Relaxed structures from a DFT study of interstitial Cr in BAs (F-43m)

They can include metastable forms and reference structures, such as a clean host or a free molecule. Learned potentials proposed many of the starting structures, and made any amorphous part.

A periodic cell (As27B27Cr, charge +4, atomic moments summing to 1.6 μB), relaxed in r2SCAN:
55
Lattice="-7.1767 0 7.1767 0 7.1767 7.1767 -7.1767 7.1767 0" pbc="T T T"
B -2.366 2.364 0.012
B -4.81 4.81 0.012
B -7.177 7.174 0.011
B -2.371 0.014 2.366
B -4.782 2.394 2.389
B -0.015 2.368 2.366
B -7.161 4.806 2.366
B -2.394 4.779 2.388
B -4.807 7.16 2.366
As -3.588 3.588 3.595
As -5.976 5.975 3.598
As -8.376 8.374 3.597
B -4.813 0.018 4.816
B -7.157 2.362 4.814
B -2.396 2.396 4.778
B -9.528 4.818 4.791
B -4.781 4.777 4.779
B -0.019 4.811 4.815
B -7.176 7.175 4.751
B -2.362 7.155 4.816
B -4.825 9.531 4.791
As -5.977 3.589 5.985
As -8.35 6.001 6.014
As -3.593 5.974 5.984
As -6.003 8.348 6.015
As -10.76 8.377 5.984
As -8.378 10.76 5.985
B -4.807 2.367 7.162
B -7.176 4.763 7.169
B -2.37 4.806 7.162
B -9.587 7.177 7.17
B -4.766 7.173 7.17
B -7.177 9.588 7.169
As -10.765 10.762 8.269
As -8.374 3.591 8.381
As -10.759 5.976 8.382
As -6 5.998 8.359
As -13.162 8.367 8.374
As -8.352 8.351 8.358
As -3.594 8.375 8.382
As -5.979 10.759 8.382
As -8.369 13.16 8.375
B -4.807 4.803 9.517
B -9.546 9.546 9.517
B -7.177 7.175 9.581
As -8.376 5.975 10.767
As -10.76 8.256 10.777
As -5.977 8.374 10.766
As -13.269 10.767 10.777
Cr -10.765 10.762 10.804
As -8.261 10.759 10.776
As -10.77 13.269 10.777
As -8.362 8.361 13.172
As -13.166 13.166 13.172
As -10.765 10.763 13.291

A periodic cell (As27B27Cr, charge +2, atomic moments summing to 1.6 μB), relaxed in r2SCAN:
55
Lattice="-7.1767 0 7.1767 0 7.1767 7.1767 -7.1767 7.1767 0" pbc="T T T"
B -2.374 2.374 0.013
B -4.803 4.799 0.013
B -7.177 7.175 0.007
B -2.373 0.011 2.373
B -4.782 2.393 2.4
B -0.015 2.369 2.373
B -7.161 4.804 2.373
B -2.395 4.779 2.399
B -4.804 7.162 2.373
As -3.588 3.586 3.587
As -5.978 5.978 3.591
As -8.375 8.371 3.591
B -4.804 0.011 4.81
B -7.164 2.371 4.811
B -2.395 2.393 4.784
B -9.521 4.824 4.804
B -4.781 4.779 4.784
B -0.013 4.802 4.811
B -7.176 7.175 4.775
B -2.372 7.162 4.81
B -4.831 9.526 4.803
As -5.979 3.591 5.976
As -8.347 6.003 6.018
As -3.592 5.977 5.976
As -6.005 8.348 6.018
As -10.761 8.373 5.976
As -8.374 10.759 5.977
B -4.809 2.366 7.153
B -7.167 4.768 7.188
B -2.367 4.807 7.153
B -9.584 7.183 7.187
B -4.77 7.167 7.187
B -7.186 9.582 7.188
As -10.765 10.764 8.235
As -8.374 3.591 8.376
As -10.761 5.975 8.375
As -5.984 5.986 8.383
As -13.162 8.367 8.365
As -8.369 8.364 8.383
As -3.592 8.374 8.376
As -5.979 10.759 8.376
As -8.368 13.159 8.365
B -4.774 4.763 9.524
B -9.58 9.586 9.524
B -7.177 7.175 9.59
Cr -10.765 10.763 10.745
As -8.375 5.975 10.763
As -10.787 8.269 10.789
As -5.979 8.374 10.763
As -13.261 10.742 10.787
As -8.27 10.785 10.787
As -10.742 13.256 10.79
As -8.368 8.366 13.163
As -10.764 10.764 13.24
As -13.162 13.16 13.162

A periodic cell (As27B27Cr, charge +2, atomic moments summing to 3.1 μB), relaxed in r2SCAN:
55
Lattice="-7.1767 0 7.1767 0 7.1767 7.1767 -7.1767 7.1767 0" pbc="T T T"
B -2.37 2.371 0.031
B -4.806 4.802 0.031
B -7.176 7.175 0.014
B -2.374 0.016 2.376
B -4.785 2.393 2.401
B -0.012 2.37 2.376
B -7.164 4.803 2.376
B -2.391 4.78 2.402
B -4.802 7.157 2.376
As -3.588 3.586 3.585
As -5.979 5.976 3.591
As -8.374 8.374 3.591
B -4.809 0.014 4.808
B -7.169 2.369 4.808
B -2.394 2.394 4.781
B -9.534 4.823 4.841
B -4.782 4.778 4.781
B -0.007 4.804 4.808
B -7.177 7.175 4.772
B -2.368 7.159 4.807
B -4.819 9.526 4.841
As -5.982 3.589 5.969
As -8.35 6 6.006
As -3.592 5.976 5.97
As -6.004 8.35 6.006
As -10.761 8.374 5.97
As -8.371 10.761 5.969
B -4.804 2.372 7.148
B -2.373 4.801 7.148
B -7.172 4.769 7.178
B -9.586 7.176 7.176
B -4.768 7.174 7.176
B -7.181 9.581 7.177
As -10.765 10.763 8.25
As -8.369 3.592 8.38
As -10.759 5.978 8.38
As -5.994 5.995 8.358
As -13.154 8.371 8.367
As -8.36 8.355 8.358
As -3.594 8.372 8.38
As -5.985 10.758 8.38
As -8.376 13.156 8.366
B -4.804 4.807 9.509
B -9.549 9.542 9.509
B -7.177 7.175 9.578
As -8.37 5.976 10.761
As -10.768 8.267 10.774
As -5.983 8.373 10.761
As -13.253 10.757 10.773
Cr -10.765 10.763 10.794
As -8.276 10.769 10.773
As -10.762 13.259 10.774
As -8.37 8.365 13.17
As -13.16 13.161 13.17
As -10.765 10.763 13.285

A periodic cell (As27B27Cr), relaxed in r2SCAN:
55
Lattice="-7.1767 0 7.1767 0 7.1767 7.1767 -7.1767 7.1767 0" pbc="T T T"
B -2.377 2.376 0.016
B -4.798 4.796 0.016
B -2.37 0.011 2.381
B -4.782 2.393 2.401
B -7.166 4.803 2.382
B -2.394 4.78 2.401
B -4.806 7.163 2.382
B -7.184 9.547 2.383
As -3.588 3.587 3.592
As -5.985 5.983 3.588
As -8.368 8.368 3.588
B -4.793 0.008 4.8
B -7.169 2.382 4.799
B -9.544 4.808 4.812
B -4.785 4.783 4.789
B -7.178 7.174 4.789
B -2.382 7.165 4.801
B -4.809 9.54 4.816
B -9.568 9.567 4.789
B -7.183 11.967 4.8
As -5.984 3.587 5.981
As -8.365 5.985 5.995
As -3.589 5.982 5.981
As -10.764 8.369 5.981
As -5.992 8.364 5.996
As -8.37 10.763 5.981
B -4.8 2.375 7.165
B -7.175 4.776 7.189
B -2.376 4.799 7.165
B -9.576 7.178 7.189
B -4.78 7.172 7.189
B -7.18 9.574 7.191
B -7.176 14.351 7.176
As -10.764 10.764 8.275
As -8.37 3.582 8.374
As -10.769 5.98 8.374
As -5.976 5.971 8.381
As -13.16 8.368 8.362
As -8.38 8.379 8.383
As -3.584 8.37 8.373
As -5.981 10.767 8.374
As -8.369 13.159 8.363
B -4.783 4.787 9.556
B -7.177 7.175 9.582
B -9.572 9.566 9.555
Cr -10.763 10.764 10.741
As -8.371 5.979 10.768
As -10.783 8.284 10.762
As -5.981 8.37 10.768
As -13.237 10.749 10.757
As -8.289 10.779 10.758
As -10.75 13.242 10.756
As -8.373 8.371 13.154
As -10.766 10.759 13.247
As -13.155 13.154 13.153

A periodic cell (As27B27Cr, atomic moments summing to 1.6 μB), relaxed in r2SCAN:
55
Lattice="-7.1767 0 7.1767 0 7.1767 7.1767 -7.1767 7.1767 0" pbc="T T T"
B -2.386 2.388 0.003
B -2.369 0.014 2.38
B -4.783 2.392 2.396
B -0.01 2.369 2.38
B -7.166 4.804 2.38
B -2.394 4.78 2.396
B -4.807 7.16 2.38
As -3.588 3.586 3.587
As -5.988 5.984 3.588
As -8.365 8.366 3.588
B -4.792 0.008 4.793
B -7.169 2.383 4.797
B -4.785 4.783 4.786
B -0.007 4.789 4.796
B -9.499 4.852 4.824
B -7.177 7.175 4.798
B -2.385 7.166 4.793
B -4.854 9.498 4.826
B -9.568 9.567 4.786
As -5.984 3.588 5.978
As -8.354 5.998 6.024
As -3.588 5.98 5.977
As -10.765 8.37 5.977
As -6 8.351 6.024
As -8.369 10.762 5.978
B -4.802 2.375 7.154
B -7.165 4.776 7.199
B -2.374 4.799 7.153
B -9.579 7.187 7.199
B -4.775 7.162 7.198
B -7.189 9.574 7.199
B -4.791 11.961 7.18
As -10.765 10.763 8.247
As -8.372 3.583 8.371
As -10.769 5.976 8.37
As -5.966 5.966 8.395
As -13.159 8.367 8.359
As -8.387 8.384 8.395
As -3.584 8.373 8.37
As -5.981 10.766 8.371
As -8.37 13.16 8.358
B -9.588 9.586 9.548
B -11.94 11.942 9.549
B -7.177 7.175 9.576
Cr -10.764 10.763 10.747
As -8.372 5.977 10.762
As -10.807 8.283 10.78
As -5.981 8.372 10.762
As -13.243 10.72 10.788
As -8.286 10.806 10.788
As -10.723 13.244 10.779
As -8.377 8.374 13.148
As -13.152 13.152 13.148
As -10.765 10.763 13.198
B -7.176 7.175 14.347

A periodic cell (As27B27Cr, atomic moments summing to 3.1 μB), relaxed in r2SCAN:
55
Lattice="-7.1767 0 7.1767 0 7.1767 7.1767 -7.1767 7.1767 0" pbc="T T T"
B -2.383 2.386 0.014
B -4.793 4.786 0.014
B -7.177 7.175 0.005
B -2.382 0.01 2.384
B -4.784 2.391 2.398
B -0.014 2.382 2.385
B -7.162 4.791 2.385
B -2.393 4.782 2.398
B -4.794 7.163 2.384
As -3.588 3.586 3.586
As -5.982 5.981 3.586
As -8.371 8.369 3.586
B -4.793 0.008 4.802
B -7.164 2.385 4.804
B -9.507 4.84 4.837
B -4.784 4.783 4.786
B -7.177 7.175 4.784
B -2.383 7.165 4.802
B -4.846 9.509 4.837
B -9.569 9.566 4.786
B -7.189 11.965 4.804
As -5.982 3.59 5.98
As -8.354 5.999 6.001
As -3.588 5.979 5.978
As -10.765 8.37 5.978
As -5.999 8.351 6.001
As -8.372 10.76 5.98
B -4.799 2.379 7.158
B -7.17 4.782 7.19
B -2.377 4.795 7.157
B -9.572 7.181 7.189
B -4.781 7.169 7.188
B -7.184 9.567 7.19
As -10.765 10.764 8.257
As -8.371 3.59 8.37
As -10.764 5.977 8.37
As -5.98 5.982 8.377
As -13.159 8.372 8.368
As -8.373 8.368 8.377
As -3.589 8.373 8.37
As -5.982 10.76 8.37
As -8.371 13.154 8.368
B -4.793 4.783 9.521
B -9.56 9.568 9.521
B -7.177 7.175 9.578
As -8.372 5.978 10.766
As -10.776 8.289 10.773
As -5.981 8.372 10.766
As -13.243 10.753 10.774
Cr -10.765 10.763 10.781
As -8.286 10.774 10.773
As -10.754 13.237 10.773
As -8.374 8.375 13.155
As -10.765 10.763 13.219
As -13.156 13.152 13.155

A periodic cell (As27B27Cr, charge -2, atomic moments summing to 1.6 μB), relaxed in r2SCAN:
55
Lattice="-7.1767 0 7.1767 0 7.1767 7.1767 -7.1767 7.1767 0" pbc="T T T"
B -2.389 2.389 0.013
B -4.786 4.785 0.012
B -7.177 7.175 0.004
B -4.785 2.39 2.399
B -7.175 4.789 2.394
B -2.391 4.785 2.399
B -9.558 7.184 2.393
B -4.796 7.166 2.394
B -7.178 9.56 2.396
As -3.587 3.587 3.59
As -5.989 5.982 3.586
As -8.366 8.367 3.586
B -7.178 2.394 4.795
B -9.543 4.823 4.849
B -4.786 4.785 4.792
B -11.961 7.18 4.795
B -7.178 7.174 4.791
B -2.391 7.17 4.797
B -9.567 9.564 4.793
B -7.175 11.957 4.796
B -4.808 9.529 4.851
As -5.986 3.585 5.985
As -8.371 5.977 5.978
As -3.588 5.984 5.985
As -10.766 8.365 5.985
As -5.982 8.372 5.976
As -8.367 10.764 5.984
B -4.791 2.385 7.172
B -7.177 4.786 7.189
B -2.388 4.787 7.172
B -9.562 7.175 7.186
B -4.79 7.176 7.186
B -7.176 9.565 7.188
As -10.766 10.762 8.296
As -8.366 3.584 8.368
As -10.767 5.983 8.366
As -5.971 5.968 8.377
As -13.155 8.372 8.368
As -8.381 8.383 8.376
As -3.585 8.368 8.365
As -5.985 10.767 8.367
As -8.376 13.153 8.367
B -4.798 4.806 9.55
B -9.563 9.536 9.549
B -7.176 7.175 9.567
As -10.774 8.302 10.75
Cr -10.763 10.765 10.745
As -10.754 13.223 10.749
As -8.366 5.981 10.771
As -5.986 8.369 10.77
As -13.215 10.755 10.75
As -8.315 10.773 10.751
As -8.38 8.378 13.153
As -10.765 10.763 13.224
As -13.149 13.149 13.153

A periodic cell (As27B27Cr, charge -1, atomic moments summing to 0.8 μB), relaxed in r2SCAN:
55
Lattice="-7.1767 0 7.1767 0 7.1767 7.1767 -7.1767 7.1767 0" pbc="T T T"
B -2.387 2.386 0.014
B -4.789 4.787 0.014
B -7.176 7.175 0.001
B -2.378 0.009 2.384
B -4.785 2.39 2.398
B -7.17 4.796 2.385
B -2.391 4.782 2.398
B -4.798 7.165 2.384
B -7.183 9.554 2.385
As -3.588 3.586 3.589
As -5.987 5.984 3.584
As -8.367 8.366 3.584
B -7.173 2.385 4.799
B -9.54 4.811 4.841
B -4.787 4.784 4.789
B -11.966 7.181 4.799
B -7.177 7.175 4.791
B -2.387 7.168 4.799
B -4.812 9.537 4.841
B -9.567 9.566 4.789
B -7.179 11.964 4.799
As -5.984 3.586 5.981
As -8.368 5.984 5.988
As -3.588 5.98 5.981
As -10.765 8.369 5.981
As -5.986 8.366 5.988
As -8.369 10.764 5.982
B -4.794 2.382 7.164
B -7.174 4.782 7.186
B -2.383 4.791 7.164
B -9.57 7.179 7.188
B -4.784 7.171 7.187
B -7.179 9.568 7.187
As -10.765 10.763 8.284
As -8.369 3.584 8.367
As -10.766 5.981 8.367
As -5.971 5.967 8.382
As -13.156 8.371 8.363
As -8.383 8.383 8.383
As -3.587 8.368 8.367
As -5.984 10.765 8.367
As -8.373 13.156 8.363
B -4.783 4.792 9.559
B -7.177 7.175 9.571
B -9.57 9.559 9.558
Cr -10.763 10.763 10.741
As -8.369 5.981 10.768
As -10.781 8.292 10.761
As -5.984 8.368 10.768
As -13.232 10.746 10.763
As -8.296 10.782 10.764
As -10.749 13.235 10.759
As -8.379 8.376 13.155
As -10.765 10.762 13.23
As -13.151 13.151 13.155

A periodic cell (As27B27Cr, charge -1, atomic moments summing to 2.4 μB), relaxed in r2SCAN:
55
Lattice="-7.1767 0 7.1767 0 7.1767 7.1767 -7.1767 7.1767 0" pbc="T T T"
B -4.782 2.391 2.396
B -7.163 4.799 2.389
B -2.394 4.782 2.396
B -9.549 7.187 2.389
B -4.804 7.162 2.389
B -7.19 9.551 2.389
As -3.588 3.586 3.589
As -5.988 5.986 3.59
As -8.365 8.364 3.59
B -4.787 0.006 4.791
B -7.167 2.391 4.793
B -4.785 4.785 4.791
B -9.491 4.859 4.828
B -7.177 7.175 4.802
B -2.389 7.167 4.79
B -4.862 9.491 4.829
B -9.568 9.564 4.79
B -7.186 11.959 4.794
As -5.984 3.589 5.983
As -8.359 5.992 6.011
As -3.586 5.983 5.982
As -10.767 8.367 5.982
As -5.995 8.357 6.012
As -8.369 10.761 5.983
B -9.566 2.392 7.175
B -4.798 2.38 7.166
B -7.168 4.783 7.2
B -2.378 4.793 7.166
B -9.571 7.183 7.198
B -4.783 7.167 7.198
B -7.185 9.567 7.2
B -4.787 11.958 7.175
As -10.765 10.763 8.265
As -8.373 3.582 8.368
As -10.771 5.978 8.367
As -5.966 5.966 8.389
As -13.161 8.369 8.364
As -8.387 8.383 8.389
As -3.582 8.372 8.367
As -5.98 10.767 8.368
As -8.369 13.157 8.364
B -9.563 9.57 9.55
B -4.79 4.78 9.55
B -7.177 7.175 9.571
As -8.372 5.978 10.765
As -10.798 8.294 10.769
As -5.981 8.371 10.765
As -13.236 10.733 10.769
Cr -10.765 10.763 10.755
As -8.294 10.793 10.769
As -10.731 13.232 10.768
As -8.377 8.377 13.143
As -13.153 13.15 13.143
As -10.765 10.763 13.183
B -7.177 7.175 14.349

A periodic cell (As27B27Cr, charge +1, atomic moments summing to 0.8 μB), relaxed in r2SCAN:
55
Lattice="-7.1767 0 7.1767 0 7.1767 7.1767 -7.1767 7.1767 0" pbc="T T T"
B -2.377 2.377 0.003
B -4.799 4.796 0.004
B -2.365 0.012 2.375
B -4.781 2.394 2.398
B -0.015 2.362 2.375
B -7.162 4.811 2.375
B -2.395 4.779 2.398
B -4.812 7.161 2.375
As -3.588 3.586 3.589
As -5.985 5.984 3.593
As -8.369 8.366 3.593
B -4.797 0.008 4.797
B -7.166 2.379 4.799
B -9.509 4.84 4.801
B -4.783 4.782 4.787
B -0.01 4.794 4.798
B -7.176 7.175 4.794
B -2.38 7.164 4.797
B -4.844 9.51 4.8
B -9.57 9.568 4.787
As -5.984 3.59 5.978
As -8.351 5.998 6.034
As -3.59 5.982 5.976
As -10.763 8.367 5.976
As -6.002 8.352 6.034
As -8.369 10.76 5.978
B -4.808 2.367 7.153
B -7.163 4.77 7.2
B -2.369 4.805 7.153
B -9.582 7.187 7.199
B -4.772 7.163 7.198
B -7.19 9.58 7.2
As -10.765 10.763 8.236
As -8.375 3.584 8.375
As -10.768 5.976 8.374
As -5.971 5.972 8.396
As -13.163 8.366 8.358
As -8.383 8.378 8.396
As -3.585 8.374 8.374
As -5.978 10.766 8.375
As -8.367 13.16 8.358
B -9.586 9.591 9.547
B -11.944 11.935 9.547
B -7.177 7.175 9.587
Cr -10.765 10.763 10.723
As -8.374 5.976 10.764
As -10.812 8.276 10.785
As -5.979 8.373 10.764
As -13.253 10.721 10.781
As -8.277 10.806 10.782
As -10.718 13.25 10.785
As -8.371 8.369 13.148
As -13.159 13.157 13.149
As -10.764 10.764 13.22
B -7.177 7.175 14.349

A periodic cell (As27B27Cr, charge +1, atomic moments summing to 2.4 μB), relaxed in r2SCAN:
55
Lattice="-7.1767 0 7.1767 0 7.1767 7.1767 -7.1767 7.1767 0" pbc="T T T"
B -2.378 2.382 0.021
B -4.798 4.791 0.021
B -7.177 7.175 0.007
B -2.377 0.013 2.378
B -4.785 2.392 2.4
B -0.008 2.374 2.378
B -7.169 4.799 2.378
B -2.392 4.781 2.4
B -4.799 7.16 2.378
As -3.588 3.586 3.585
As -5.983 5.978 3.587
As -8.37 8.371 3.587
B -4.8 0.009 4.804
B -7.171 2.377 4.808
B -2.392 2.392 4.782
B -9.522 4.832 4.834
B -4.784 4.78 4.782
B -7.177 7.175 4.78
B -2.377 7.164 4.804
B -4.831 9.518 4.834
B -7.182 11.973 4.809
As -5.984 3.59 5.974
As -8.351 6.003 6.011
As -3.59 5.978 5.972
As -6.002 8.346 6.01
As -10.763 8.372 5.972
As -8.369 10.76 5.973
B -4.804 2.373 7.145
B -2.372 4.8 7.145
B -7.167 4.776 7.188
B -9.582 7.183 7.188
B -4.771 7.167 7.188
B -7.186 9.574 7.188
As -10.765 10.763 8.233
As -8.368 3.591 8.376
As -10.762 5.976 8.375
As -5.98 5.982 8.38
As -13.156 8.37 8.363
As -8.373 8.367 8.38
As -3.591 8.374 8.375
As -5.985 10.759 8.376
As -8.374 13.157 8.363
B -4.768 4.771 9.515
B -9.585 9.579 9.515
B -7.177 7.175 9.582
As -8.37 5.976 10.765
As -10.781 8.278 10.78
As -5.983 8.374 10.765
As -13.246 10.74 10.791
Cr -10.765 10.763 10.763
As -8.283 10.786 10.791
As -10.749 13.248 10.78
As -8.375 8.37 13.163
As -10.765 10.763 13.237
As -13.155 13.157 13.164

A periodic cell (As27B27Cr, charge +1, atomic moments summing to 3.8 μB), relaxed in r2SCAN:
55
Lattice="-7.1767 0 7.1767 0 7.1767 7.1767 -7.1767 7.1767 0" pbc="T T T"
B -2.375 2.374 0.023
B -4.801 4.798 0.023
B -7.176 7.175 0.014
B -2.378 0.018 2.384
B -4.784 2.392 2.398
B -0.017 2.378 2.383
B -7.159 4.795 2.383
B -2.393 4.781 2.399
B -4.798 7.155 2.384
As -3.588 3.586 3.586
As -5.979 5.976 3.589
As -8.374 8.373 3.589
B -4.802 0.017 4.808
B -7.16 2.373 4.808
B -2.394 2.393 4.786
B -9.523 4.832 4.839
B -4.782 4.779 4.786
B -0.016 4.8 4.808
B -7.177 7.175 4.777
B -2.374 7.157 4.808
B -4.831 9.518 4.839
As -5.979 3.588 5.977
As -8.355 5.997 5.994
As -3.591 5.976 5.976
As -10.763 8.374 5.976
As -5.998 8.353 5.994
As -8.374 10.761 5.976
B -4.798 2.378 7.163
B -7.176 4.776 7.178
B -2.378 4.795 7.163
B -9.575 7.175 7.179
B -4.778 7.174 7.178
B -7.177 9.573 7.178
As -10.765 10.763 8.278
As -8.372 3.59 8.371
As -10.761 5.977 8.372
As -5.997 5.996 8.351
As -13.155 8.372 8.373
As -8.356 8.354 8.351
As -3.592 8.372 8.371
As -5.981 10.759 8.371
As -8.375 13.154 8.373
B -4.827 4.829 9.526
B -9.526 9.521 9.526
B -7.177 7.175 9.576
As -8.373 5.977 10.762
As -10.761 8.271 10.763
As -5.98 8.373 10.762
As -13.253 10.768 10.762
Cr -10.765 10.763 10.79
As -8.277 10.759 10.762
As -10.769 13.256 10.762
As -8.37 8.367 13.162
As -13.16 13.159 13.162
As -10.765 10.763 13.262

A periodic cell (As27B27Cr, charge +3, atomic moments summing to 2.4 μB), relaxed in r2SCAN:
55
Lattice="-7.1767 0 7.1767 0 7.1767 7.1767 -7.1767 7.1767 0" pbc="T T T"
B -2.365 2.363 0.021
B -4.811 4.81 0.021
B -7.176 7.175 0.024
B -2.373 0.017 2.375
B -4.782 2.394 2.399
B -0.018 2.37 2.373
B -7.158 4.803 2.373
B -2.395 4.779 2.399
B -4.803 7.157 2.375
As -3.589 3.586 3.586
As -5.974 5.972 3.596
As -8.38 8.379 3.596
B -4.815 0.019 4.816
B -7.159 2.361 4.816
B -2.399 2.398 4.784
B -9.534 4.815 4.8
B -4.777 4.776 4.784
B -0.017 4.812 4.816
B -7.177 7.175 4.758
B -2.361 7.154 4.816
B -4.819 9.534 4.8
As -5.976 3.591 5.975
As -8.349 6 6.002
As -3.592 5.973 5.977
As -6.005 8.349 6.002
As -10.761 8.377 5.976
As -8.377 10.759 5.976
B -4.808 2.369 7.163
B -7.176 4.763 7.171
B -2.369 4.804 7.164
B -9.587 7.175 7.17
B -4.766 7.175 7.171
B -7.177 9.587 7.171
As -10.765 10.763 8.266
As -8.374 3.595 8.379
As -10.758 5.977 8.379
As -5.999 5.998 8.353
As -13.157 8.37 8.376
As -8.355 8.351 8.353
As -3.596 8.373 8.379
As -5.979 10.755 8.378
As -8.372 13.157 8.376
B -4.815 4.811 9.524
B -9.538 9.538 9.524
B -7.177 7.175 9.584
As -8.374 5.974 10.76
As -10.754 8.257 10.772
As -5.979 8.375 10.76
As -13.269 10.773 10.768
Cr -10.765 10.763 10.792
As -8.261 10.753 10.768
As -10.775 13.269 10.772
As -8.361 8.357 13.174
As -13.169 13.169 13.174
As -10.765 10.763 13.286

A periodic cell (As64B64Cr, charge -1, atomic moments summing to 0.8 μB), relaxed in r2SCAN:
129
Lattice="-9.5689 0 9.5689 0 9.5689 9.5689 -9.5689 9.5689 0" pbc="T T T"
B -0.001 0 0.002
B -4.778 4.772 0.014
B -7.189 7.188 0.013
B -2.394 4.784 2.393
B -9.566 7.173 2.392
B -4.786 7.176 2.391
B -11.96 9.568 2.392
B -7.174 9.566 2.394
B -9.566 11.961 2.394
As -3.59 3.59 3.59
As -5.981 5.982 3.589
As -8.372 8.374 3.589
As -10.764 10.766 3.591
B -4.771 0.014 4.771
B -9.571 4.784 4.785
B -4.785 4.784 4.786
B -0.013 4.767 4.772
B -11.945 7.192 4.766
B -7.176 7.175 4.785
B -2.389 7.175 4.787
B -9.566 9.567 4.785
B -4.784 9.569 4.786
B -7.188 11.944 4.771
B -11.962 11.96 4.787
As -5.981 3.589 5.981
As -8.373 5.982 5.981
As -3.588 5.982 5.981
As -10.761 8.38 5.975
As -5.98 8.373 5.982
As -13.153 10.77 5.978
As -8.378 10.764 5.977
As -10.768 13.153 5.978
B -7.185 0.012 7.191
B -9.568 2.392 7.175
B -11.95 4.77 7.188
B -7.176 4.783 7.177
B -2.389 4.786 7.176
B -14.34 7.189 7.197
B -9.57 7.174 7.175
B -4.783 7.176 7.177
B -0.01 7.189 7.194
B -11.959 9.569 7.175
B -7.175 9.569 7.175
B -2.394 9.567 7.177
B -4.776 11.946 7.189
B -14.354 11.959 7.177
B -9.568 11.958 7.177
B -7.202 14.328 7.205
As -8.373 3.589 8.374
As -10.762 5.978 8.377
As -5.981 5.982 8.373
As -13.161 8.372 8.369
As -8.371 8.373 8.371
As -3.588 8.375 8.375
As -15.553 10.77 8.379
As -10.767 10.766 8.373
As -5.978 10.761 8.38
As -13.156 13.16 8.371
As -8.372 13.158 8.376
As -10.767 15.557 8.381
B -9.568 4.784 9.568
B -4.783 4.784 9.569
B -11.961 7.173 9.568
B -7.175 7.174 9.571
B -14.357 9.567 9.571
B -9.568 9.565 9.569
B -4.786 9.566 9.568
B -16.742 11.96 9.569
B -11.962 11.96 9.569
B -7.175 11.955 9.572
B -2.394 11.961 9.569
B -9.569 14.354 9.572
B -11.961 16.741 9.569
As -10.765 3.591 10.766
As -13.156 5.979 10.768
As -8.377 5.978 10.764
As -15.555 8.379 10.769
As -10.766 8.371 10.766
As -5.976 8.379 10.762
As -17.939 10.767 10.767
As -13.158 10.765 10.764
As -8.372 10.765 10.768
As -3.591 10.766 10.766
As -15.551 13.153 10.76
As -10.764 13.159 10.766
As -5.979 13.153 10.77
As -13.15 15.555 10.762
As -8.378 15.556 10.767
As -10.765 17.942 10.766
B -7.183 4.77 11.942
B -4.769 7.188 11.942
B -9.57 7.173 11.962
B -11.96 9.567 11.962
B -7.173 9.566 11.962
B -14.355 11.957 11.96
B -9.568 11.959 11.964
B -4.787 11.96 11.962
B -11.96 14.353 11.959
B -7.177 14.353 11.96
As -15.546 15.56 13.065
As -10.769 5.978 13.154
As -13.157 8.373 13.16
As -8.368 8.368 13.167
As -15.552 10.761 13.153
As -10.764 10.766 13.162
As -5.978 10.77 13.154
As -17.937 13.16 13.156
As -13.161 13.163 13.16
As -8.372 13.16 13.159
As -10.761 15.556 13.15
As -13.158 17.946 13.153
B -7.18 7.187 14.334
B -14.336 14.33 14.33
B -9.569 9.568 14.357
B -11.963 11.96 14.354
B -7.177 11.957 14.355
As -15.556 13.072 15.55
Cr -15.551 15.559 15.532
As -13.065 15.564 15.547
As -15.546 18.03 15.55
As -10.767 8.379 15.557
As -13.154 10.766 15.555
As -8.377 10.768 15.556
As -10.764 13.154 15.554
As -18.032 15.548 15.56
As -10.766 10.767 17.941
As -13.161 13.159 17.942
As -17.941 17.948 17.946
As -15.555 15.56 18.021
